Computed properties of HfTi2Si3 (C2/c)

This crystal was built from TiSi (Cmcm) by replacing 33.3% of the Ti by Hf in an ordered pattern, then rearranging the Ti and Hf atoms into a pattern of space group C2/c.

The geometry is from r2SCAN (our DFT code, 500 eV cutoff) under symmetry constraints. Single-point runs followed with the hybrid HSE06 (our DFT code) and the hybrid HSE12s+SOC (our DFT code). Values from PBEsol (our DFT code) follow a separate relaxation.

Computing times, on virtual CPUs of a shared AMD EPYC server
Method | k-points | One run
r2SCAN (our DFT code) | 6×5×5 | 76 s on 1 CPU
r2SCAN (GPAW) | 6×5×5 | not given
PBEsol (our DFT code) | 6×5×5 | 50 s on 1 CPU
MS-PBEl (VASP) | 6×5×5 | not given
SCAN (VASP) | 6×5×5 | not given
HSE06 (our DFT code) | 6×5×5 | 67 s on 6 CPUs
HSE12s+SOC (our DFT code) | 6×5×5 | 5.7 min on 16 CPUs
One run is the wall time to compute the 12-atom cell from scratch, at fixed geometry with those k-points, plus any analysis of its bands, orbitals and charges, which differs between methods.

HSE06 tends to make a metal's bands too wide and its moments too large, so a GGA is often nearer to measurement. HSE12s+SOC tends to make a metal's bands too wide and its moments too large, so a GGA is often nearer to measurement. HSE12s is a refit of the screened hybrid HSE06, with more exact exchange of half the range. The density of states is a broadened average over interpolated bands, and can be 20% or more from the value at the Fermi level itself. The k-mesh alone can make changes of about 3% in the density of states, so its trend here is hardly resolved.

data_HfTi2Si3
_symmetry_space_group_name_H-M 'C2/c'
_symmetry_Int_Tables_number 15
_cell_length_a 8.113
_cell_length_b 9.516
_cell_length_c 5.115
_cell_angle_alpha 90
_cell_angle_beta 109.23
_cell_angle_gamma 90
loop_
_atom_site_label
_atom_site_fract_x
_atom_site_fract_y
_atom_site_fract_z
Si1 0.1632 0.1648 0.0784
Si2 0 0.3246 0.25
Ti1 0.169 0.1065 0.5832
Hf1 0 0.6031 0.25

Property | Method and value
Formation energy (eV/atom) | r2SCAN gives −0.796, PBEsol gives −0.845
Volume per atom (Å³) | r2SCAN gives 15.53, PBEsol gives 15.29
Density of states within 0.4 eV of E_F (states/eV per atom) | r2SCAN gives 0.39, HSE06 gives 0.30, PBEsol gives 0.41, HSE12s+SOC gives 0.31
Highest phonon at Γ (cm⁻¹) | PBEsol gives 469

It has no band gap in r2SCAN, and the states at the Fermi level are mainly Ti d. It has none in HSE06 or HSE12s+SOC either.

At 0 K, PBEsol finds no imaginary vibration at the zone centre. In r2SCAN another ordering, of space group P-1, lies 2 meV/atom lower.